Crystal record: TiReSe4 (P-3m1)

TiReSe4 was derived from MoReS4 (P-3m1; itself made from MoS2 by substitution) by replacing Mo by Ti, then replacing S by Se.

Method
We optimised the atoms and lattice with plane-wave rev-vdW-DF2 in VASP, keeping the symmetry.

Computing times, on virtual CPUs of a shared Intel Xeon server
Method | k-points | One run
rev-vdW-DF2 (VASP) | 10×10×1 | 3.7 min on 6 CPUs
One run is the wall time to compute the 12-atom cell from scratch, at fixed geometry with those k-points, plus any analysis of its bands, orbitals and charges, which differs between methods.

A machine-learned potential finds that this structure, once disturbed, distorts and gains at least 31 meV per atom. The density of states is a broadened average over interpolated bands, and can be 20% or more from the value at the Fermi level itself.

Structure
The crystal is trigonal (P-3m1). Its primitive cell in POSCAR format:
TiReSe4
1.0
3.4379 0 0
-1.7189 2.9773 0
0 0 24.9274
Se Ti Re
8 2 2
Direct
0.6667 0.3333 0.0626
0.3333 0.6667 0.9374
0.6667 0.3333 0.1928
0.3333 0.6667 0.8072
0.6667 0.3333 0.5622
0.3333 0.6667 0.4378
0.6667 0.3333 0.6881
0.3333 0.6667 0.3119
0.6667 0.3333 0.8731
0.3333 0.6667 0.1269
0.6667 0.3333 0.3753
0.3333 0.6667 0.6247

Properties
Property | rev-vdW-DF2
Formation energy (eV/atom) | −0.565
Volume per atom (Å³) | 21.26
Density of states within 0.4 eV of E_F (states/eV per atom) | 0.67

It has no band gap in rev-vdW-DF2, and the states at the Fermi level are mainly Re d and Ti d.